IrCo3Al4 (P4/mmm)

The starting structure is that of CoAl (Pm-3m), with 1/4 of the Co replaced by Ir in one ordered arrangement.

How was it computed?
The geometry is from PBEsol (VASP, 500 eV cutoff) under symmetry constraints. Values from the machine-learned potential SevenNet-0 and TPSS (VASP) follow a separate relaxation.

Computing times, on virtual CPUs of a shared Intel Xeon server
Method | k-points | One run
PBEsol (VASP) | 9×9×6 | 2.7 min on 2 CPUs
TPSS (VASP) | 9×9×6 | 1.9 min on 16 CPUs
SevenNet-0 | n/a | under 1 s on 1 CPU
One run is the wall time to compute the 8-atom cell from scratch, at fixed geometry with those k-points, plus any analysis of its bands, orbitals and charges, which differs between methods.

The density of states is a broadened average over interpolated bands, and can be 20% or more from the value at the Fermi level itself. The spins were started parallel, and another order may lie lower.

Where are the atoms?
The crystal is tetragonal (P4/mmm). Its primitive cell in POSCAR format:
IrCo3Al4
1.0
4.0647 0 0
0 4.0647 0
0 0 5.7472
Al Co Ir
4 3 1
Direct
0.5 0 0.7595
0 0.5 0.7595
0.5 0 0.2405
0 0.5 0.2405
0.5 0.5 0.5
0 0 0
0.5 0.5 0
0 0 0.5

What does the calculation predict?
Property | Method and value
Formation energy (eV/atom) | PBEsol gives −0.702, SevenNet-0 gives −0.714
Bulk modulus (GPa) | SevenNet-0 gives 207
Density of states within 0.4 eV of E_F (states/eV per atom) | PBEsol gives 0.42, TPSS gives 0.35

What is known of its stability?
At 0 K, SevenNet-0 finds no imaginary vibration in a supercell of 64 atoms.